TiMoC (R-3m)

TiMoC was modelled from TiNbC (R-3m) by replacing Nb by Mo.

Method
We optimised the atoms and lattice with plane-wave r2SCAN in our DFT code, keeping the symmetry. For comparison we relaxed it with the hybrid HSE06 (our DFT code).

Computing times, on virtual CPUs of a shared AMD EPYC server
Method | k-points | One run
r2SCAN (our DFT code) | 14×14×14 | 89 s on 1 CPU
r2SCAN (VASP) | 14×14×14 | not given
r2SCAN (our DFT code, second run) | 14×14×14 | 57 s on 1 CPU
HSE06 (our DFT code) | 11×11×11 | 49 s on 8 CPUs
HISS (our DFT code) | 11×11×11 | 60 s on 8 CPUs
One run is the wall time to compute the 6-atom cell from scratch, at fixed geometry with those k-points, plus any analysis of its bands, orbitals and charges, which differs between methods.

The formation energy's elemental references include diamond-cubic C. The plasma energy is the unscreened one, from the bands' slopes on the Fermi surface, which was sampled on a fine grid of its own, and not on the k-mesh. It is not the plasmon's energy, which is shifted by transitions between bands. Among metals that have been measured, Drude fits to optical data mostly come within 10% of such values for simple and noble metals. They are up to about 40% lower for transition metals and their compounds, and lower still for strongly correlated ones. The mean over directions is a root mean square, and can be far from the value in any one direction: here the values in the basal plane and along c differ by a factor of up to 1.6. The product ρλ of resistivity and mean free path follows from the Fermi surface alone, which was sampled on a fine grid of its own, and not on the k-mesh. It assumes one mean free path λ for all electrons, and gives neither ρ nor λ by itself. The smaller it is, the less resistivity a thin film's or wire's surfaces add. As a guide to real films it is rough: among metals that have been measured, fits to resistivity against thickness match it for some, and are larger for most, at times tenfold. The mean over directions is a harmonic one, and can be far from the value in any one direction: here the values in the basal plane and along c differ by a factor of up to 2.0. HSE06 tends to make a metal's bands too wide and its moments too large, so a GGA is often nearer to measurement.

Structure
The crystal is trigonal, R-3m (No. 166, hexagonal axes), with a = 3.037 Å, c = 28.561 Å. Its sites are C 6c (0, 0, 0.2510); Ti 6c (0, 0, 0.1227); Mo 6c (0, 0, 0.3744).

Properties
Property | r2SCAN | HSE06
Formation energy (eV/atom) | −0.496 | −0.483
Volume per atom (Å³) | 12.68 | 12.47
Drude plasma energy (mean over directions), in eV | 3.36 | n/a
Resistivity times mean free path, ρλ (mean over directions), in 10⁻¹⁶ Ω m² | 12.8 | n/a

It has no band gap in r2SCAN, and the states at the Fermi level are mainly Ti d and Mo d. It has none in HSE06 or HISS either.

Stability
At 0 K, PBEsol in our DFT code finds it unstable against strain.